Relaxed structures: InGaAl2O6

In InGaAl2O6, one Ga atom in 4 was replaced by Si, Zn or Ge. All runs used one cell of 40 atoms, in which the atoms and the lattice relaxed.

Zn substituting for Ga in InGaAl2O6 (R3), 1 in 4, spin-polarized, relaxed in PBE (VASP):
{"group": "R3", "cell": {"a": 10.193, "c": 13.59}, "sites": [["Al", "3a", 0, 0, 0.1449], ["Al", "3a", 0, 0, 0.352], ["Al", "9b", 0.002, 0.5016, 0.1448], ["Al", "9b", 0.1661, 0.3341, 0.6851], ["Ga", "9b", 0.0007, 0.5015, 0.6483], ["In", "3a", 0, 0, 0.8557], ["In", "9b", 0.0008, 0.5, 0.8625], ["O", "9b", 0.0037, 0.6682, 0.0793], ["O", "9b", 0.0055, 0.1681, 0.0805], ["O", "9b", 0.0331, 0.349, 0.5859], ["O", "9b", 0.037, 0.8435, 0.5828], ["O", "9b", 0.1481, 0.1319, 0.2515], ["O", "9b", 0.1533, 0.6851, 0.5844], ["O", "9b", 0.1649, 0.4958, 0.4156], ["O", "9b", 0.1651, 0.4959, 0.0808], ["Zn", "3a", 0, 0, 0.6431]]}

Ge substituting for Ga in InGaAl2O6 (R3), 1 in 4, relaxed in PBE (VASP):
{"group": "R3", "cell": {"a": 10.203, "c": 13.619}, "sites": [["Al", "3a", 0, 0, 0.1444], ["Al", "3a", 0, 0, 0.3509], ["Al", "9b", 0.1661, 0.8312, 0.6849], ["Al", "9b", 0.1668, 0.3345, 0.4766], ["Ga", "9b", 0.1663, 0.335, 0.9807], ["Ge", "3a", 0, 0, 0.6526], ["In", "3a", 0, 0, 0.8713], ["In", "9b", 0.0008, 0.5005, 0.8619], ["O", "9b", 0.0001, 0.1706, 0.4129], ["O", "9b", 0.0039, 0.1671, 0.0785], ["O", "9b", 0.0055, 0.6676, 0.0797], ["O", "9b", 0.0313, 0.8521, 0.5876], ["O", "9b", 0.0362, 0.3489, 0.5834], ["O", "9b", 0.1463, 0.686, 0.5836], ["O", "9b", 0.1477, 0.1308, 0.2503], ["O", "9b", 0.1621, 0.001, 0.7469]]}
